Relaxed structures: Mg3BN3

In Mg3BN3, one Mg atom in 24 (3-fold site) was replaced by Pd, Ta or W. All runs used one cell of 56 atoms, in which the atoms and the lattice relaxed.

Mg3BN3 (P63/mmc), relaxed in r2SCANh:
{"group": "P6_3/mmc", "cell": {"a": 3.528, "c": 15.982}, "sites": [["B", "2a", 0, 0, 0], ["Mg", "2b", 0, 0, 0.25], ["Mg", "4f", "1/3", "2/3", 0.1228], ["N", "2c", "1/3", "2/3", 0.25], ["N", "4e", 0, 0, 0.0836]]}

Pd substituting for Mg (3-fold site) in Mg3BN3 (P63/mmc), 1 in 24, spin-polarized, relaxed in r2SCAN:
{"group": "P-6m2", "cell": {"a": 7.056, "c": 16.127}, "sites": [["B", "2g", 0, 0, 0.2625], ["B", "6n", 0.5001, 0.0002, 0.248], ["Mg", "1b", 0, 0, 0.5], ["Mg", "2h", "1/3", "2/3", 0.3719], ["Mg", "2i", "2/3", "1/3", 0.1278], ["Mg", "3j", 0.5017, 0.0033, 0], ["Mg", "3k", 0.0005, 0.5002, 0.5], ["Mg", "6n", 0.1604, 0.3208, 0.1288], ["Mg", "6n", 0.3375, 0.1688, 0.374], ["N", "1d", "1/3", "2/3", 0.5], ["N", "1e", "2/3", "1/3", 0], ["N", "2g", 0, 0, 0.18], ["N", "2g", 0, 0, 0.3452], ["N", "3j", 0.1709, 0.3418, 0], ["N", "3k", 0.3371, 0.1686, 0.5], ["N", "6n", 0.0003, 0.5001, 0.3312], ["N", "6n", 0.5001, 0.0003, 0.1648], ["Pd", "1a", 0, 0, 0]]}

Pd substituting for Mg (3-fold site) in Mg3BN3 (P63/mmc), 1 in 24, spin-polarized, relaxed in PBEsol (doubtful):
{"group": "P-6m2", "cell": {"a": 7.047, "c": 16.167}, "sites": [["B", "2g", 0, 0, 0.2633], ["B", "6n", 0.5002, 0.0003, 0.2478], ["Mg", "1b", 0, 0, 0.5], ["Mg", "2h", "1/3", "2/3", 0.3718], ["Mg", "2i", "2/3", "1/3", 0.1279], ["Mg", "3j", 0.5015, 0.003, 0], ["Mg", "3k", 0.0006, 0.5003, 0.5], ["Mg", "6n", 0.1599, 0.3199, 0.1291], ["Mg", "6n", 0.3381, 0.169, 0.374], ["N", "1d", "1/3", "2/3", 0.5], ["N", "1e", "2/3", "1/3", 0], ["N", "2g", 0, 0, 0.1805], ["N", "2g", 0, 0, 0.3461], ["N", "3j", 0.1689, 0.3379, 0], ["N", "3k", 0.3372, 0.1686, 0.5], ["N", "6n", 0.0003, 0.5002, 0.3311], ["N", "6n", 0.5001, 0.0002, 0.1643], ["Pd", "1a", 0, 0, 0]]}

Pd substituting for Mg (3-fold site) in Mg3BN3 (P63/mmc), 1 in 24, spin-polarized, relaxed in r2SCAN+rVV10:
{"group": "P-6m2", "cell": {"a": 7.039, "c": 16.104}, "sites": [["B", "2g", 0, 0, 0.2626], ["B", "6n", 0.5001, 0.0001, 0.2479], ["Mg", "1b", 0, 0, 0.5], ["Mg", "2h", "1/3", "2/3", 0.3719], ["Mg", "2i", "2/3", "1/3", 0.1278], ["Mg", "3j", 0.5017, 0.0033, 0], ["Mg", "3k", 0.0005, 0.5003, 0.5], ["Mg", "6n", 0.1604, 0.3207, 0.1288], ["Mg", "6n", 0.3376, 0.1688, 0.3739], ["N", "1d", "1/3", "2/3", 0.5], ["N", "1e", "2/3", "1/3", 0], ["N", "2g", 0, 0, 0.18], ["N", "2g", 0, 0, 0.3454], ["N", "3j", 0.1709, 0.3419, 0], ["N", "3k", 0.3372, 0.1686, 0.5], ["N", "6n", 0.0003, 0.5001, 0.3312], ["N", "6n", 0.5001, 0.0002, 0.1645], ["Pd", "1a", 0, 0, 0]]}

Pd substituting for Mg (3-fold site) in Mg3BN3 (P63/mmc), 1 in 24, spin-polarized, relaxed in HSE06:
{"group": "P-6m2", "cell": {"a": 7.052, "c": 16.136}, "sites": [["B", "2g", 0, 0, 0.2618], ["B", "6n", 0.5001, 0.0003, 0.2482], ["Mg", "1b", 0, 0, 0.5], ["Mg", "2h", "1/3", "2/3", 0.3722], ["Mg", "2i", "2/3", "1/3", 0.1276], ["Mg", "3j", 0.5015, 0.003, 0], ["Mg", "3k", 0.0005, 0.5002, 0.5], ["Mg", "6n", 0.1608, 0.3215, 0.1286], ["Mg", "6n", 0.3373, 0.1686, 0.3741], ["N", "1d", "1/3", "2/3", 0.5], ["N", "1e", "2/3", "1/3", 0], ["N", "2g", 0, 0, 0.1795], ["N", "2g", 0, 0, 0.3442], ["N", "3j", 0.1702, 0.3404, 0], ["N", "3k", 0.3369, 0.1684, 0.5], ["N", "6n", 0.0002, 0.5001, 0.3311], ["N", "6n", 0.5002, 0.0003, 0.1652], ["Pd", "1a", 0, 0, 0]]}

Ta substituting for Mg (3-fold site) in Mg3BN3 (P63/mmc), 1 in 24, spin-polarized, relaxed in r2SCAN:
{"group": "P-6m2", "cell": {"a": 7.143, "c": 15.701}, "sites": [["B", "2g", 0, 0, 0.2388], ["B", "6n", 0.5003, 0.0006, 0.2491], ["Mg", "1b", 0, 0, 0.5], ["Mg", "2h", "1/3", "2/3", 0.3715], ["Mg", "2i", "2/3", "1/3", 0.1298], ["Mg", "3j", 0.5024, 0.0049, 0], ["Mg", "3k", 0.5002, 0.0004, 0.5], ["Mg", "6n", 0.17, 0.34, 0.131], ["Mg", "6n", 0.3302, 0.1651, 0.3701], ["N", "1d", "1/3", "2/3", 0.5], ["N", "1e", "2/3", "1/3", 0], ["N", "2g", 0, 0, 0.1523], ["N", "2g", 0, 0, 0.3246], ["N", "3j", 0.1676, 0.3352, 0], ["N", "3k", 0.331, 0.1655, 0.5], ["N", "6n", 0.5, 0.0001, 0.1633], ["N", "6n", 0.5001, 0.0003, 0.3341], ["Ta", "1a", 0, 0, 0]]}

Ta substituting for Mg (3-fold site) in Mg3BN3 (P63/mmc), 1 in 24, spin-polarized, relaxed in PBEsol (doubtful):
{"group": "P-6m2", "cell": {"a": 7.172, "c": 15.571}, "sites": [["B", "2g", 0, 0, 0.2353], ["B", "6n", 0.5008, 0.0017, 0.2482], ["Mg", "1b", 0, 0, 0.5], ["Mg", "2h", "1/3", "2/3", 0.3705], ["Mg", "2i", "2/3", "1/3", 0.1307], ["Mg", "3j", 0.5033, 0.0066, 0], ["Mg", "3k", 0.5002, 0.0003, 0.5], ["Mg", "6n", 0.1708, 0.3416, 0.1328], ["Mg", "6n", 0.3296, 0.1648, 0.3689], ["N", "1d", "1/3", "2/3", 0.5], ["N", "1e", "2/3", "1/3", 0], ["N", "2g", 0, 0, 0.1471], ["N", "2g", 0, 0, 0.3221], ["N", "3j", 0.1638, 0.3275, 0], ["N", "3k", 0.3305, 0.1652, 0.5], ["N", "6n", 0.0001, 0.5, 0.161], ["N", "6n", 0.5002, 0.0004, 0.3341], ["Ta", "1a", 0, 0, 0]]}

Ta substituting for Mg (3-fold site) in Mg3BN3 (P63/mmc), 1 in 24, spin-polarized, relaxed in r2SCAN+rVV10:
{"group": "P-6m2", "cell": {"a": 7.127, "c": 15.673}, "sites": [["B", "2g", 0, 0, 0.2386], ["B", "6n", 0.5004, 0.0007, 0.2491], ["Mg", "1b", 0, 0, 0.5], ["Mg", "2h", "1/3", "2/3", 0.3715], ["Mg", "2i", "2/3", "1/3", 0.1298], ["Mg", "3j", 0.5024, 0.0048, 0], ["Mg", "3k", 0.5002, 0.0004, 0.5], ["Mg", "6n", 0.1701, 0.3401, 0.1311], ["Mg", "6n", 0.3301, 0.1651, 0.3701], ["N", "1d", "1/3", "2/3", 0.5], ["N", "1e", "2/3", "1/3", 0], ["N", "2g", 0, 0, 0.1519], ["N", "2g", 0, 0, 0.3245], ["N", "3j", 0.1676, 0.3353, 0], ["N", "3k", 0.3309, 0.1655, 0.5], ["N", "6n", 0.5001, 0.0002, 0.1631], ["N", "6n", 0.5001, 0.0003, 0.3342], ["Ta", "1a", 0, 0, 0]]}

Ta substituting for Mg (3-fold site) in Mg3BN3 (P63/mmc), 1 in 24, spin-polarized, relaxed in r2SCANh:
{"group": "P-6m2", "cell": {"a": 7.129, "c": 15.689}, "sites": [["B", "2g", 0, 0, 0.2394], ["B", "6n", 0.5003, 0.0006, 0.2493], ["Mg", "1b", 0, 0, 0.5], ["Mg", "2h", "1/3", "2/3", 0.3717], ["Mg", "2i", "2/3", "1/3", 0.1297], ["Mg", "3j", 0.5024, 0.0047, 0], ["Mg", "3k", 0.5002, 0.0003, 0.5], ["Mg", "6n", 0.17, 0.34, 0.1308], ["Mg", "6n", 0.3305, 0.1652, 0.3704], ["N", "1d", "1/3", "2/3", 0.5], ["N", "1e", "2/3", "1/3", 0], ["N", "2g", 0, 0, 0.1531], ["N", "2g", 0, 0, 0.3249], ["N", "3j", 0.1679, 0.3358, 0], ["N", "3k", 0.331, 0.1655, 0.5], ["N", "6n", 0.5, 0.0001, 0.1636], ["N", "6n", 0.5001, 0.0002, 0.3341], ["Ta", "1a", 0, 0, 0]]}

Ta substituting for Mg (3-fold site) in Mg3BN3 (P63/mmc), 1 in 24, spin-polarized, relaxed in HSE06:
{"group": "P-6m2", "cell": {"a": 7.139, "c": 15.722}, "sites": [["B", "2g", 0, 0, 0.2389], ["B", "6n", 0.5003, 0.0005, 0.2494], ["Mg", "1b", 0, 0, 0.5], ["Mg", "2h", "1/3", "2/3", 0.3718], ["Mg", "2i", "2/3", "1/3", 0.1296], ["Mg", "3j", 0.5024, 0.0048, 0], ["Mg", "3k", 0.5002, 0.0003, 0.5], ["Mg", "6n", 0.1702, 0.3404, 0.1307], ["Mg", "6n", 0.3303, 0.1651, 0.3704], ["N", "1d", "1/3", "2/3", 0.5], ["N", "1e", "2/3", "1/3", 0], ["N", "2g", 0, 0, 0.1528], ["N", "2g", 0, 0, 0.3243], ["N", "3j", 0.1677, 0.3354, 0], ["N", "3k", 0.3308, 0.1654, 0.5], ["N", "6n", 0.5, 0, 0.1639], ["N", "6n", 0.5001, 0.0003, 0.334], ["Ta", "1a", 0, 0, 0]]}

W substituting for Mg (3-fold site) in Mg3BN3 (P63/mmc), 1 in 24, spin-polarized, relaxed in r2SCAN:
{"group": "P-6m2", "cell": {"a": 7.134, "c": 15.661}, "sites": [["B", "2g", 0, 0, 0.2376], ["B", "6n", 0.5006, 0.0012, 0.2485], ["Mg", "1b", 0, 0, 0.5], ["Mg", "2h", "1/3", "2/3", 0.3712], ["Mg", "2i", "2/3", "1/3", 0.13], ["Mg", "3j", 0.5028, 0.0056, 0], ["Mg", "3k", 0.5002, 0.0004, 0.5], ["Mg", "6n", 0.169, 0.338, 0.131], ["Mg", "6n", 0.33, 0.165, 0.3697], ["N", "1d", "1/3", "2/3", 0.5], ["N", "1e", "2/3", "1/3", 0], ["N", "2g", 0, 0, 0.1508], ["N", "2g", 0, 0, 0.3236], ["N", "3j", 0.1652, 0.3303, 0], ["N", "3k", 0.3309, 0.1654, 0.5], ["N", "6n", 0.5, 0, 0.1624], ["N", "6n", 0.5001, 0.0001, 0.3336], ["W", "1a", 0, 0, 0]]}

W substituting for Mg (3-fold site) in Mg3BN3 (P63/mmc), 1 in 24, spin-polarized, relaxed in PBEsol:
{"group": "P-6m2", "cell": {"a": 7.145, "c": 15.605}, "sites": [["B", "2g", 0, 0, 0.2343], ["B", "6n", 0.5009, 0.0019, 0.2483], ["Mg", "1b", 0, 0, 0.5], ["Mg", "2h", "1/3", "2/3", 0.3708], ["Mg", "2i", "2/3", "1/3", 0.1304], ["Mg", "3j", 0.5031, 0.0061, 0], ["Mg", "3k", 0.5003, 0.0005, 0.5], ["Mg", "6n", 0.1696, 0.3392, 0.1316], ["Mg", "6n", 0.3287, 0.1644, 0.3689], ["N", "1d", "1/3", "2/3", 0.5], ["N", "1e", "2/3", "1/3", 0], ["N", "2g", 0, 0, 0.1464], ["N", "2g", 0, 0, 0.3213], ["N", "3j", 0.1635, 0.3271, 0], ["N", "3k", 0.3304, 0.1652, 0.5], ["N", "6n", 0.5001, 0.0002, 0.1614], ["N", "6n", 0.5001, 0.0002, 0.3341], ["W", "1a", 0, 0, 0]]}

W substituting for Mg (3-fold site) in Mg3BN3 (P63/mmc), 1 in 24, spin-polarized, relaxed in r2SCAN+rVV10:
{"group": "P-6m2", "cell": {"a": 7.12, "c": 15.629}, "sites": [["B", "2g", 0, 0, 0.2373], ["B", "6n", 0.5007, 0.0014, 0.2485], ["Mg", "1b", 0, 0, 0.5], ["Mg", "2h", "1/3", "2/3", 0.3712], ["Mg", "2i", "2/3", "1/3", 0.1301], ["Mg", "3j", 0.5028, 0.0056, 0], ["Mg", "3k", 0.5002, 0.0004, 0.5], ["Mg", "6n", 0.1691, 0.3383, 0.1311], ["Mg", "6n", 0.3298, 0.1649, 0.3696], ["N", "1d", "1/3", "2/3", 0.5], ["N", "1e", "2/3", "1/3", 0], ["N", "2g", 0, 0, 0.1503], ["N", "2g", 0, 0, 0.3236], ["N", "3j", 0.1652, 0.3303, 0], ["N", "3k", 0.3308, 0.1654, 0.5], ["N", "6n", 0.5, 0.0001, 0.1622], ["N", "6n", 0.5001, 0.0001, 0.3338], ["W", "1a", 0, 0, 0]]}
